Crystal record: Ba7Sb4O (C2/m)

The starting structure is a calculated one from the Alexandria database (agm003664753).

HSE06: hybrid DFT, gave the structure
r2SCAN: meta-GGA DFT, relaxed for itself
SevenNet-l3i5: machine-learned potential, relaxed for itself

Computing times, on virtual CPUs of a shared AMD EPYC server
Method | k-points | One run
HSE06 | 4×4×4 | 1.8 min on 6 CPUs
r2SCAN | 4×4×4 | 64 s on 2 CPUs
HISS+SOC | 3×3×3 | 89 s on 12 CPUs
SevenNet-l3i5 | n/a | under 1 s on 1 CPU
One run is the wall time to compute the 12-atom cell from scratch, at fixed geometry with those k-points, plus any analysis of its bands, orbitals and charges, which differs between methods.

Spin-orbit coupling is left out of the properties listed below, though the crystal holds Sb.

Property | Method and value
Band gap (eV) | HSE06 gives 1.59, r2SCAN gives 1.29
Formation energy (eV/atom) | HSE06 gives −1.412, r2SCAN gives −1.497, SevenNet-l3i5 gives −1.264
Volume per atom (Å³) | HSE06 gives 42.87, r2SCAN gives 42.99, SevenNet-l3i5 gives 44.57
Bulk modulus (GPa) | SevenNet-l3i5 gives 18
Harmonic-mean electron mass (m_e) | r2SCAN gives 0.962
Harmonic-mean hole mass (m_e) | r2SCAN gives 1.85

In HSE06 the gap is indirect. r2SCAN+D4 in a DFT program has no result, as its dispersion term jumps near this geometry.

At 0 K, PBEsol in a DFT program finds it unstable, with imaginary vibration at the zone centre (down to 114i cm⁻¹).

The crystal is monoclinic (C2/m). Its primitive cell in extended XYZ format, in Å:
12
Lattice="0 -5.7623 0 9.1011 2.8812 -0.0091 1.3298 -2.8812 9.8086" pbc="T T T"
O 0 -2.881 0
Sb 4.459 -2.881 7.741
Sb 5.972 -2.881 2.059
Sb 1.42 -5.762 3.302
Sb 9.011 0 6.498
Ba 0 0 0
Ba 7.534 -2.881 5.221
Ba 2.897 -2.881 4.579
Ba 4.176 0 1.402
Ba 6.255 -5.762 8.398
Ba 1.932 -5.762 7.493
Ba 8.499 0 2.306